Trigonal RbScSe2 from first principles

This crystal was derived from KScSe2 (P-3m1) by replacing K by Rb.

The geometry is from r2SCAN (VASP, 450 eV cutoff) under symmetry constraints. Single-point runs followed with G0W0@HSE06 (VASP).

Computing times, on virtual CPUs of a shared Intel Xeon server
Method | k-points | One run
r2SCAN (VASP) | 8×8×4 | not given
SCAN (GPAW) | 8×8×4 | 1.7 min on 2 CPUs
TASK (GPAW) | 8×8×4 | 54 s on 2 CPUs
HSE06 (VASP) | 4×4×2 | not given
DD-RSH-CAM (VASP) | 4×4×2 | not given
G0W0@HSE06 (VASP) | 4×4×2 | not given
QSGW (VASP) | 3×3×1 | not given
RPA@r2SCAN (VASP) | n/a | not given
G0W0+BSE (VASP) | 11×11×5 | not given
One run is the wall time to compute the 4-atom cell from scratch, at fixed geometry with those k-points, plus any analysis of its bands, orbitals and charges, which differs between methods. One run of DD-RSH-CAM (VASP) leaves out the run for its permittivity. The time of a method with +BSE in its name includes its semilocal bands and screening, but not the run whose gap it borrows. The RPA's time for a cell covers about twenty starts of its program, on the primitive cell and several k-meshes, which count as one run.

The G0W0@HSE06 gap is rough, as its basis and k-mesh aren't fully converged. A mobility here is the drift mobility that phonons alone allow, with no impurities, defects or alloy disorder; a Hall mobility can be 0.6 to 2 times that. It is from the Boltzmann equation at the r2SCAN geometry, with bands fitted to a separate HSE06 run and spin–orbit coupling added. The phonons and couplings are PBEsol's, as the program for them takes no meta-GGA. The phonons are adjusted to match the speeds of sound and zone-centre vibrations of r2SCAN (VASP), and PBEsol's permittivity is lowered by a rule tuned to measured ones. In tests with r2SCAN the mobility was 0.7 to 1.2 times the highest measured one for the purest crystals (Si, Ge, GaAs and InP). Across 33 crystals this ratio was typically 1.3, as it was with PBEsol, and between 0.8 and 5 in four cases out of five. A change of under about 10% can be numerical.

The crystal is trigonal (P-3m1). Its primitive cell in POSCAR format:
RbScSe2
1.0
4.0038 0 0
-2.0019 3.4674 0
0 0 8.0418
Rb Sc Se
1 1 2
Direct
0 0 0
0 0 0.5
0.3333 0.6667 0.3146
0.6667 0.3333 0.6854

At 0 K, r2SCAN finds no imaginary vibration at the zone centre. The RPA's numerical error is about 5 meV per atom in a crystal with a clear gap and 15 in one without, or at times three times that, so it doesn't resolve smaller differences. In RPA@r2SCAN (VASP), at the r2SCAN geometry, this crystal's formation energy from the elements is −1.815 eV/atom.

Property | r2SCAN | G0W0@HSE06
Band gap (eV) | 1.81 | 3.27
Formation energy (eV/atom) | −1.834 | n/a
Volume per atom (Å³) | 27.91 | n/a
Hole mobility at 300 K (mean over directions), in cm²/(V s) | 38.8 | n/a

In r2SCAN the gap is indirect; the valence edge is mainly Se p; the conduction edge is mainly Sc d. QSGW tends to overestimate gaps. The self-consistent QSGW in the program VASP gives a band gap of 3.33 eV. Excitons were added by the Bethe-Salpeter equation (G0W0+BSE, in VASP), on r2SCAN bands moved rigidly to the gap of G0W0@HSE06. The equation's k-mesh and limited bands can put its refractive index 5% off, or 10% near the absorption edge. Too narrow a borrowed gap puts the excitons too low by as much, and an index too high. In G0W0+BSE, the mean refractive index at 589 nm is 2.48.